Relaxed structures: Ti2PtNiGe2

In Ti2PtNiGe2, every Ti atom was replaced by Zr or Hf. Each began in the structure of Ti2PtNiGe2, and the atoms and the lattice relaxed within its symmetry.

Ti2PtNiGe2 (R3m), relaxed in r2SCAN (VASP):
{"group": "R3m", "cell": {"a": 4.094, "c": 20.118}, "sites": [["Ge", "3a", 0, 0, 0.2542], ["Ge", "3a", 0, 0, 0.7446], ["Ni", "3a", 0, 0, 0.6247], ["Pt", "3a", 0, 0, 0.1254], ["Ti", "3a", 0, 0, 0.5045], ["Ti", "3a", 0, 0, 0.9967]]}

Ti2PtNiGe2 (R3m), relaxed in SCAN (GPAW):
{"group": "R3m", "cell": {"a": 4.068, "c": 19.955}, "sites": [["Ge", "3a", 0, 0, 0.2537], ["Ge", "3a", 0, 0, 0.7454], ["Ni", "3a", 0, 0, 0.6249], ["Pt", "3a", 0, 0, 0.1251], ["Ti", "3a", 0, 0, 0.5042], ["Ti", "3a", 0, 0, 0.9967]]}

Zr2PtNiGe2 (R3m), relaxed in r2SCAN (VASP):
{"group": "R3m", "cell": {"a": 4.258, "c": 20.869}, "sites": [["Ge", "3a", 0, 0, 0.2532], ["Ge", "3a", 0, 0, 0.7459], ["Ni", "3a", 0, 0, 0.6255], ["Pt", "3a", 0, 0, 0.1247], ["Zr", "3a", 0, 0, 0.5042], ["Zr", "3a", 0, 0, 0.9965]]}

Zr2PtNiGe2 (R3m), relaxed in PBEsol (VASP):
{"group": "R3m", "cell": {"a": 4.232, "c": 20.745}, "sites": [["Ge", "3a", 0, 0, 0.2533], ["Ge", "3a", 0, 0, 0.7459], ["Ni", "3a", 0, 0, 0.6254], ["Pt", "3a", 0, 0, 0.1247], ["Zr", "3a", 0, 0, 0.5043], ["Zr", "3a", 0, 0, 0.9965]]}

Hf2PtNiGe2 (R3m), relaxed in r2SCAN (VASP):
{"group": "R3m", "cell": {"a": 4.226, "c": 20.716}, "sites": [["Ge", "3a", 0, 0, 0.2536], ["Ge", "3a", 0, 0, 0.7455], ["Hf", "3a", 0, 0, 0.5041], ["Hf", "3a", 0, 0, 0.9967], ["Ni", "3a", 0, 0, 0.6255], ["Pt", "3a", 0, 0, 0.1247]]}

Hf2PtNiGe2 (R3m), held on the lattice of Ti2PtNiGe2, relaxed in r2SCAN (VASP):
{"group": "R3m", "cell": {"a": 4.094, "c": 20.118}, "sites": [["Ge", "3a", 0, 0, 0.2537], ["Ge", "3a", 0, 0, 0.7451], ["Hf", "3a", 0, 0, 0.505], ["Hf", "3a", 0, 0, 0.996], ["Ni", "3a", 0, 0, 0.6255], ["Pt", "3a", 0, 0, 0.1246]]}

Hf2PtNiGe2 (R3m), held on the lattice of Ti2PtNiGe2, relaxed in PBEsol (VASP):
{"group": "R3m", "cell": {"a": 4.072, "c": 20.015}, "sites": [["Ge", "3a", 0, 0, 0.2537], ["Ge", "3a", 0, 0, 0.7451], ["Hf", "3a", 0, 0, 0.5051], ["Hf", "3a", 0, 0, 0.996], ["Ni", "3a", 0, 0, 0.6255], ["Pt", "3a", 0, 0, 0.1246]]}
